Crystal record: Tl2Cr3TaO8 (R-3m)

The starting structure is that of Li2V3NbO8 (R-3m), with V replaced by Cr, Nb replaced by Ta, and Li replaced by Tl.

VASP relaxed the atoms and the lattice in PBE+U, with PBE PAW potentials (O, Cr_pv, Ta_pv, Tl_d), a 520 eV cutoff, Gaussian smearing of 0.05 eV, U = 3.7 eV on Cr d and 4×4×4 k-points along the computed cell's own vectors. r2SCAN was run once at that geometry, with no U, from the same starting spins. Its potential for Cr has the 3p shell in the core. The spins are collinear and spin–orbit coupling is left out, so no moment has an orbital part. An atom's moment is the part within a sphere round it, so the atoms' moments needn't add up to the cell's. In a test, such moments on V to Ni lay typically 0.2 to 0.4 μB from measured ordered moments. In a test, a search of spin orders like the one below ended with antiparallel spins for three in four known antiferromagnets, and with parallel ones for seven in eight ferromagnets.

Computing times, on virtual CPUs of a shared server
Method | k-points | Work | Runs | Total CPU time
PBE+U (VASP) | 4×4×4 | 1 cell of 28 atoms, relaxed | 8 | 3.3 h
r2SCAN (VASP) | 4×4×4 | 1 cell of 28 atoms, fixed geometry | 1 | 92 min
A total includes any relaxation, mostly from another method's geometry, and further runs for band edges, spin states, other properties or references, whose cells and meshes can differ.

The PBE+U formation energy is against the pure elements, each relaxed by the same method but with no U on Cr. It includes the fitted corrections of Wang et al. (2021) that the Materials Project uses: −0.687 eV for each O and −1.999 eV for each Cr. In a test on known compounds, such values lay typically 0.05 eV per atom from measured enthalpies, and over 0.18 in one case of ten. It doesn't show whether the crystal is stable against other compounds.

The crystal is trigonal (R-3m). Its 28-atom cell in extended XYZ format, in Å:
28
Lattice="-6.6495 0 0 3.3247 5.7586 0 0 -3.8391 -10.2606" pbc="T T T"
O -3.325 -1.92 -9.39
O -3.325 1.92 -6
O -3.325 3.417 -1.21
O -4.621 1.171 -1.21
O -2.028 1.171 -1.21
O 2.028 2.668 -3.92
O -2.028 2.668 -3.92
O -3.325 0.422 -3.92
O 0 0 -4.26
O 0 3.839 -0.87
O 0 1.497 -6.341
O -1.297 -0.749 -6.341
O -5.353 -0.749 -6.341
O -1.297 0.749 -9.05
O 1.297 0.749 -9.05
O 0 -1.497 -9.05
Cr -1.662 0.96 -5.13
Cr 1.662 0.96 -5.13
Cr 0 -1.92 -5.13
Cr 1.662 2.879 0
Cr -1.662 2.879 0
Cr -3.325 0 0
Ta -3.325 1.92 -2.565
Ta 0 0 -7.695
Tl -3.325 -1.92 -6.989
Tl -3.325 1.92 -8.402
Tl 0 0 -1.859
Tl 0 3.839 -3.271

Spin moments in μB, in the same order of atoms:
PBE+U: 0.10 −0.10 0.05 0.05 0.05 −0.05 −0.05 −0.05 −0.10 0.10 −0.05 −0.05 −0.05 0.05 0.05 0.05 3.12 3.12 3.12 −3.12 −3.12 −3.12 0.00 0.00 −0.01 0.01 0.01 −0.01
r2SCAN: 0.06 −0.06 0.04 0.04 0.04 −0.04 −0.04 −0.04 −0.06 0.06 −0.04 −0.04 −0.04 0.04 0.04 0.04 3.06 3.06 3.06 −3.06 −3.06 −3.06 0.00 0.00 −0.01 0.01 0.01 −0.01

Net spin moment of the 28-atom cell: PBE+U gives 0.00 μB, r2SCAN gives 0.00 μB
Formation energy: PBE+U gives −2.071 eV/atom
Volume: PBE+U gives 14.03 Å³ per atom

In PBE+U the state given has antiparallel spins that cancel, and a gap at the computed k-points. Its spins started with sizes of 4 μB on Cr. The cell was doubled to hold this order. The crystal was first relaxed from a start with parallel spins, and two other patterns of signs were then tried at that geometry. The lower lay 4 meV per atom of Cr below the first state, so it was relaxed in its turn and is the one given. The first had parallel spins, with a net moment of 18.00 μB for this cell. So small a difference leaves the true order open. The relaxation kept the symmetry of the atoms and their starting spins. Any distortions of under 0.02 Å were then averaged out.